Computed properties of AlW3Mo2 (Amm2)

AlW3Mo2 was built from TiW3Mo2 (Amm2; itself made from W by substitution) by replacing Ti by Al.

How was it computed?
We optimised the atoms and lattice with plane-wave r2SCAN in VASP, keeping the symmetry. For comparison we relaxed it with the machine-learned potential PET-OMat-S.

Computing times, on virtual CPUs of a shared Intel Xeon server
Method | k-points | One run
r2SCAN (VASP) | 13×9×9 | not given
r2SCAN (GPAW) | 13×9×9 | 5.5 min on 8 CPUs
MS2 (VASP) | 13×9×9 | not given
PET-OMat-S | n/a | under 1 s on 1 CPU
One run is the wall time to compute the 6-atom cell from scratch, at fixed geometry with those k-points, plus any analysis of its bands, orbitals and charges, which differs between methods.

The density of states is a broadened average over interpolated bands, and can be 20% or more from the value at the Fermi level itself.

Where are the atoms?
The crystal is orthorhombic (Amm2). Its primitive cell in POSCAR format:
AlW3Mo2
1.0
3.2022 0 0
0 2.2088 6.6176
0 -2.2088 6.6176
Al Mo W
1 2 3
Direct
0 0.3326 0.3326
0 0.997 0.997
0.5 0.1648 0.1648
0.5 0.5016 0.5016
0.5 0.8338 0.8338
0 0.6702 0.6702

What does the calculation predict?
Property | r2SCAN | PET-OMat-S
Formation energy (eV/atom) | 0.053 | 0.044
Volume per atom (Å³) | 15.60 | 15.76
Bulk modulus (GPa) | n/a | 244
Density of states at E_F (states/eV per atom) | 0.81 | n/a

It has no band gap in r2SCAN, and the states at the Fermi level are mainly W d and Mo d.

What is known of its stability?
At 0 K, PET-OMat-S finds no imaginary vibration in a supercell of 24 atoms. In r2SCAN it is unstable against its elements.